Relaxed structures: CaAlSiH

Films of CaAlSiH with (11-20) faces were cut to different thicknesses. Each has the bulk's composition, and bare surfaces. The in-plane lattice was held at the bulk's, and all atoms relaxed.

CaAlSiH (P3m1), relaxed in HSE06 (our DFT code):
{"group": "P3m1", "cell": {"a": 4.126, "c": 4.726}, "sites": [["Al", "1b", "1/3", "2/3", 0.4557], ["Ca", "1a", 0, 0, 0.9989], ["H", "1b", "1/3", "2/3", 0.0873], ["Si", "1c", "2/3", "1/3", 0.5652]]}

CaAlSiH (P3m1), relaxed in r2SCAN (our DFT code):
{"group": "P3m1", "cell": {"a": 4.126, "c": 4.732}, "sites": [["Al", "1b", "1/3", "2/3", 0.455], ["Ca", "1a", 0, 0, 0.9977], ["H", "1b", "1/3", "2/3", 0.0895], ["Si", "1c", "2/3", "1/3", 0.565]]}

CaAlSiH (P3m1), relaxed in r2SCAN+rVV10 (our DFT code):
{"group": "P3m1", "cell": {"a": 4.121, "c": 4.695}, "sites": [["Al", "1b", "1/3", "2/3", 0.4562], ["Ca", "1a", 0, 0, 0.9992], ["H", "1b", "1/3", "2/3", 0.0869], ["Si", "1c", "2/3", "1/3", 0.5648]]}

CaAlSiH (P3m1), relaxed in AM05 (SIESTA):
{"group": "P3m1", "cell": {"a": 4.136, "c": 4.532}, "sites": [["Al", "1b", "1/3", "2/3", 0.4638], ["Ca", "1a", 0, 0, 0.0066], ["H", "1b", "1/3", "2/3", 0.0716], ["Si", "1c", "2/3", "1/3", 0.5651]]}

The (11-20) surface of CaAlSiH (P3m1), 4.1 Å film, relaxed in HSE06 (our DFT code):
8
Lattice="4.7259 0 0 0 7.1465 0 0 0 15.0621" pbc="T T F"
H 3.712 1.717 5.348
Al 2.73 0.98 6.486
Ca 0.139 3.52 6.486
Si 2.365 5.694 6.526
Si 2.365 2.121 8.536
Al 2.73 4.553 8.576
Ca 0.139 7.093 8.576
H 3.712 5.291 9.714

The (11-20) surface of CaAlSiH (P3m1), 4.1 Å film, relaxed in PBEsol (our DFT code):
8
Lattice="4.5485 0 0 0 7.1427 0 0 0 15.0621" pbc="T T F"
H 3.568 1.741 5.302
Al 2.62 0.973 6.462
Ca 0.131 3.504 6.495
Si 2.291 5.687 6.539
Si 2.291 2.115 8.523
Al 2.62 4.544 8.6
Ca 0.131 7.075 8.567
H 3.568 5.312 9.76

The (11-20) surface of CaAlSiH (P3m1), 4.1 Å film, relaxed in r2SCAN (our DFT code):
8
Lattice="4.7307 0 0 0 7.1466 0 0 0 15.0621" pbc="T T F"
H 3.709 1.725 5.365
Al 2.728 0.974 6.495
Ca 0.145 3.517 6.49
Si 2.373 5.696 6.52
Si 2.373 2.122 8.542
Al 2.728 4.547 8.567
Ca 0.145 7.09 8.572
H 3.709 5.298 9.697

The (11-20) surface of CaAlSiH (P3m1), 4.1 Å film, relaxed in r2SCAN+rVV10 (our DFT code):
8
Lattice="4.6949 0 0 0 7.1387 0 0 0 15.0621" pbc="T T F"
H 3.677 1.726 5.351
Al 2.707 0.972 6.488
Ca 0.142 3.513 6.486
Si 2.361 5.687 6.525
Si 2.361 2.118 8.538
Al 2.707 4.541 8.574
Ca 0.142 7.082 8.576
H 3.677 5.295 9.711

The (11-20) surface of CaAlSiH (P3m1), 4.1 Å film, relaxed in AM05 (SIESTA):
8
Lattice="4.5308 0 0 0 7.1648 0 0 0 15.0621" pbc="T T F"
H 3.535 1.764 5.263
Al 2.61 0.984 6.461
Ca 0.139 3.494 6.511
Si 2.291 5.7 6.514
Si 2.291 2.117 8.548
Al 2.61 4.566 8.601
Ca 0.139 7.076 8.551
H 3.535 5.346 9.799

The (11-20) surface of CaAlSiH (P3m1), 6.2 Å film, relaxed in HSE06 (our DFT code):
12
Lattice="4.7259 0 0 0 7.1465 0 0 0 17.1242" pbc="T T F"
H 3.604 1.858 5.622
Si 2.369 5.7 6.304
Ca 0.008 3.751 6.52
Al 2.712 0.876 6.622
Si 2.125 2.288 8.562
H 4.412 4.612 8.562
Al 2.581 4.781 8.562
Ca 0.332 6.828 8.562
Al 2.712 0.876 10.502
Ca 0.008 3.751 10.604
Si 2.369 5.7 10.82
H 3.604 1.858 11.502

The (11-20) surface of CaAlSiH (P3m1), 6.2 Å film, relaxed in PBEsol (our DFT code):
12
Lattice="4.5485 0 0 0 7.1427 0 0 0 17.1242" pbc="T T F"
H 3.363 1.921 5.492
Si 2.301 5.69 6.297
Al 2.606 0.886 6.559
Ca 0.028 3.669 6.566
Si 2.164 2.261 8.562
H 4.338 4.629 8.562
Al 2.45 4.772 8.562
Ca 0.28 6.862 8.562
Al 2.606 0.886 10.565
Ca 0.028 3.669 10.558
Si 2.301 5.69 10.827
H 3.363 1.921 11.632

The (11-20) surface of CaAlSiH (P3m1), 6.2 Å film, relaxed in r2SCAN (our DFT code):
12
Lattice="4.7307 0 0 0 7.1466 0 0 0 17.1242" pbc="T T F"
H 3.613 1.858 5.62
Si 2.371 5.702 6.309
Ca 0.012 3.743 6.53
Al 2.716 0.879 6.616
Si 2.133 2.284 8.562
H 4.399 4.623 8.562
Al 2.579 4.773 8.562
Ca 0.331 6.836 8.562
Al 2.716 0.879 10.508
Ca 0.012 3.743 10.594
Si 2.371 5.702 10.815
H 3.613 1.858 11.504

The (11-20) surface of CaAlSiH (P3m1), 6.2 Å film, relaxed in r2SCAN+rVV10 (our DFT code):
12
Lattice="4.6949 0 0 0 7.1387 0 0 0 17.1242" pbc="T T F"
H 3.579 1.862 5.601
Si 2.354 5.696 6.31
Ca 0.015 3.729 6.535
Al 2.693 0.88 6.604
Si 2.134 2.277 8.562
H 4.377 4.62 8.562
Al 2.552 4.767 8.562
Ca 0.316 6.835 8.562
Al 2.693 0.88 10.52
Ca 0.015 3.729 10.589
Si 2.354 5.696 10.814
H 3.579 1.862 11.523

The (11-20) surface of CaAlSiH (P3m1), 6.2 Å film, relaxed in AM05 (SIESTA):
12
Lattice="4.5308 0 0 0 7.1648 0 0 0 17.1242" pbc="T T F"
H 3.321 1.945 5.452
Si 2.3 5.701 6.277
Al 2.599 0.888 6.549
Ca 0.032 3.665 6.579
Si 2.176 2.271 8.562
H 4.336 4.645 8.562
Al 2.437 4.793 8.562
Ca 0.277 6.884 8.562
Ca 0.032 3.665 10.545
Al 2.599 0.888 10.575
Si 2.3 5.701 10.847
H 3.321 1.945 11.672

The (11-20) surface of CaAlSiH (P3m1), 8.2 Å film, relaxed in HSE06 (our DFT code):
16
Lattice="4.7259 0 0 0 7.1465 0 0 0 19.1864" pbc="T T F"
H 3.586 1.86 5.398
Si 2.308 5.739 6.411
Al 2.739 0.927 6.473
Ca 4.676 3.775 6.556
Si 2.177 2.3 8.385
Al 2.567 4.749 8.621
Ca 0.201 6.946 8.636
H 4.364 4.673 8.704
H 4.364 1.099 10.482
Al 2.567 1.176 10.565
Ca 0.201 3.373 10.55
Si 2.177 5.873 10.801
Ca 4.676 0.202 12.63
Al 2.739 4.5 12.713
Si 2.308 2.166 12.775
H 3.586 5.433 13.789

The (11-20) surface of CaAlSiH (P3m1), 8.2 Å film, relaxed in PBEsol (our DFT code):
16
Lattice="4.5485 0 0 0 7.1427 0 0 0 19.1864" pbc="T T F"
H 3.433 1.894 5.356
Si 2.221 5.737 6.397
Al 2.632 0.929 6.453
Ca 4.514 3.728 6.581
Si 2.134 2.286 8.394
Al 2.424 4.745 8.606
H 4.265 4.678 8.673
Ca 0.144 6.955 8.653
H 4.265 1.106 10.513
Ca 0.144 3.383 10.533
Al 2.424 1.174 10.58
Si 2.134 5.857 10.793
Ca 4.514 0.157 12.605
Al 2.632 4.501 12.734
Si 2.221 2.166 12.789
H 3.433 5.465 13.83

The (11-20) surface of CaAlSiH (P3m1), 8.2 Å film, relaxed in r2SCAN (our DFT code):
16
Lattice="4.7307 0 0 0 7.1466 0 0 0 19.1864" pbc="T T F"
H 3.596 1.862 5.414
Si 2.315 5.742 6.406
Al 2.738 0.929 6.481
Ca 4.688 3.768 6.559
Si 2.18 2.297 8.397
Al 2.569 4.745 8.61
Ca 0.199 6.95 8.641
H 4.356 4.675 8.693
H 4.356 1.102 10.494
Ca 0.199 3.376 10.545
Al 2.569 1.172 10.576
Si 2.18 5.87 10.789
Ca 4.688 0.195 12.628
Al 2.738 4.502 12.705
Si 2.315 2.169 12.78
H 3.596 5.436 13.772

The (11-20) surface of CaAlSiH (P3m1), 8.2 Å film, relaxed in r2SCAN+rVV10 (our DFT code):
16
Lattice="4.6949 0 0 0 7.1387 0 0 0 19.1864" pbc="T T F"
H 3.565 1.866 5.402
Si 2.296 5.737 6.407
Al 2.716 0.93 6.474
Ca 4.656 3.755 6.56
Si 2.172 2.29 8.398
Al 2.544 4.739 8.609
Ca 0.186 6.945 8.644
H 4.334 4.671 8.688
H 4.334 1.102 10.498
Ca 0.186 3.376 10.543
Al 2.544 1.17 10.578
Si 2.172 5.86 10.789
Ca 4.656 0.186 12.626
Al 2.716 4.499 12.713
Si 2.296 2.168 12.78
H 3.565 5.436 13.784

The (11-20) surface of CaAlSiH (P3m1), 8.2 Å film, relaxed in AM05 (SIESTA):
16
Lattice="4.5308 0 0 0 7.1648 0 0 0 19.1864" pbc="T T F"
H 3.382 1.92 5.312
Al 2.618 0.933 6.441
Si 2.217 5.748 6.371
Ca 4.501 3.725 6.585
Si 2.142 2.292 8.397
Al 2.41 4.761 8.595
Ca 0.143 6.978 8.645
H 4.27 4.691 8.669
H 4.27 1.109 10.518
Ca 0.143 3.396 10.541
Al 2.41 1.179 10.591
Si 2.142 5.874 10.789
Ca 4.501 0.142 12.601
Al 2.618 4.515 12.745
Si 2.217 2.165 12.816
H 3.382 5.502 13.874

The (11-20) surface of CaAlSiH (P3m1), 10.3 Å film, relaxed in HSE06 (our DFT code):
20
Lattice="4.7259 0 0 0 7.1465 0 0 0 21.2485" pbc="T T F"
H 3.488 1.918 5.452
Si 2.301 5.75 6.299
Al 2.706 0.929 6.529
Ca 4.691 3.78 6.508
Si 2.169 2.304 8.467
Al 2.575 4.758 8.496
H 4.376 4.67 8.594
Ca 0.172 6.964 8.642
Al 2.587 1.135 10.624
H 4.35 1.173 10.624
Ca 0.081 3.527 10.624
Si 2.206 5.864 10.624
Ca 0.172 6.964 12.607
H 4.376 4.67 12.654
Si 2.169 2.304 12.781
Al 2.575 4.758 12.753
Al 2.706 0.929 14.719
Ca 4.691 3.78 14.74
Si 2.301 5.75 14.95
H 3.488 1.918 15.797

The (11-20) surface of CaAlSiH (P3m1), 10.3 Å film, relaxed in PBEsol (our DFT code):
20
Lattice="4.5485 0 0 0 7.1427 0 0 0 21.2485" pbc="T T F"
H 3.306 1.954 5.406
Si 2.215 5.74 6.289
Al 2.597 0.927 6.51
Ca 4.523 3.717 6.546
Si 2.123 2.298 8.465
Al 2.434 4.758 8.493
H 4.276 4.679 8.586
Ca 0.131 6.973 8.658
Al 2.462 1.144 10.624
H 4.264 1.169 10.624
Ca 0.059 3.536 10.624
Si 2.153 5.867 10.624
Ca 0.131 6.973 12.591
H 4.276 4.679 12.663
Si 2.123 2.298 12.784
Al 2.434 4.758 12.756
Al 2.597 0.927 14.738
Ca 4.523 3.717 14.702
Si 2.215 5.74 14.96
H 3.306 1.954 15.842

The (11-20) surface of CaAlSiH (P3m1), 10.3 Å film, relaxed in r2SCAN (our DFT code):
20
Lattice="4.7307 0 0 0 7.1466 0 0 0 21.2485" pbc="T T F"
H 3.498 1.919 5.459
Si 2.309 5.753 6.304
Al 2.708 0.933 6.531
Ca 4.702 3.773 6.515
Si 2.169 2.304 8.471
Al 2.577 4.754 8.498
H 4.367 4.675 8.591
Ca 0.174 6.967 8.641
Al 2.594 1.134 10.624
H 4.346 1.168 10.624
Ca 0.084 3.526 10.624
Si 2.204 5.865 10.624
Ca 0.174 6.967 12.608
H 4.367 4.675 12.657
Si 2.169 2.304 12.778
Al 2.577 4.754 12.751
Al 2.708 0.933 14.717
Ca 4.702 3.773 14.734
Si 2.309 5.753 14.944
H 3.498 1.919 15.789

The (11-20) surface of CaAlSiH (P3m1), 10.3 Å film, relaxed in r2SCAN+rVV10 (our DFT code):
20
Lattice="4.6949 0 0 0 7.1387 0 0 0 21.2485" pbc="T T F"
H 3.465 1.923 5.449
Si 2.29 5.747 6.306
Al 2.685 0.933 6.526
Ca 4.669 3.757 6.519
Si 2.159 2.299 8.471
Al 2.552 4.749 8.499
H 4.345 4.67 8.591
Ca 0.163 6.962 8.644
Al 2.571 1.133 10.624
H 4.327 1.168 10.624
Ca 0.078 3.525 10.624
Si 2.193 5.859 10.624
Ca 0.163 6.962 12.604
Al 2.552 4.749 12.75
H 4.345 4.67 12.658
Si 2.159 2.299 12.777
Al 2.685 0.933 14.723
Ca 4.669 3.757 14.729
Si 2.29 5.747 14.943
H 3.465 1.923 15.799

The (11-20) surface of CaAlSiH (P3m1), 10.3 Å film, relaxed in AM05 (SIESTA):
20
Lattice="4.5308 0 0 0 7.1648 0 0 0 21.2485" pbc="T T F"
H 3.247 1.98 5.363
Si 2.211 5.75 6.259
Al 2.581 0.928 6.498
Ca 4.507 3.707 6.55
Si 2.131 2.307 8.463
Al 2.418 4.777 8.481
H 4.277 4.694 8.58
Ca 0.132 6.996 8.648
Al 2.452 1.146 10.624
H 4.27 1.172 10.624
Ca 0.057 3.553 10.624
Si 2.158 5.884 10.624
Ca 0.132 6.996 12.6
H 4.277 4.694 12.669
Si 2.131 2.307 12.785
Al 2.418 4.777 12.768
Ca 4.507 3.707 14.699
Al 2.581 0.928 14.75
Si 2.211 5.75 14.99
H 3.247 1.98 15.885
